Crystal record: Zr2WC (P63/mmc)

This crystal was built from Zr2VC (P63/mmc; itself made from Ti2AlC by substitution) by replacing V by W.

VASP relaxed the cell in PBEsol, with PBE PAW potentials (C, Zr_sv, W_sv), a 520 eV cutoff, Gaussian smearing of 0.1 eV. A copy was also relaxed with the machine-learned potential PET-OMat-S.

Computing times, on virtual CPUs of a shared server
Method | k-points | One run
PBEsol (VASP) | 14×14×3 | 2.6 min on 1 CPU
PET-OMat-S | n/a | under 1 s on 1 CPU
One run is the wall time to compute the 8-atom cell from scratch, at fixed geometry with those k-points, plus any analysis of its bands, orbitals and charges, which differs between methods.

A machine-learned potential finds that this structure, once disturbed, distorts and gains at least 59 meV per atom. The density of states is a broadened average over interpolated bands, and can be 20% or more from the value at the Fermi level itself. The formation energy's elemental references include diamond-cubic C.

data_Zr2WC
_symmetry_space_group_name_H-M 'P63/mmc'
_symmetry_Int_Tables_number 194
_cell_length_a 3.137
_cell_length_b 3.137
_cell_length_c 15.026
_cell_angle_alpha 90
_cell_angle_beta 90
_cell_angle_gamma 120
loop_
_atom_site_label
_atom_site_fract_x
_atom_site_fract_y
_atom_site_fract_z
C1 0 0 0
W1 0.6667 0.3333 0.25
Zr1 0.3333 0.6667 0.0899

At 0 K, PET-OMat-S finds it unstable, with imaginary vibration at the zone centre (down to 32i cm⁻¹).

Property | PBEsol | PET-OMat-S
Formation energy (eV/atom) | −0.157 | −0.175
Volume per atom (Å³) | 16.00 | 16.46
Density of states at E_F (states/eV per atom) | 0.88 | n/a

It has no band gap in PBEsol, and the states at the Fermi level are mainly W d and Zr d.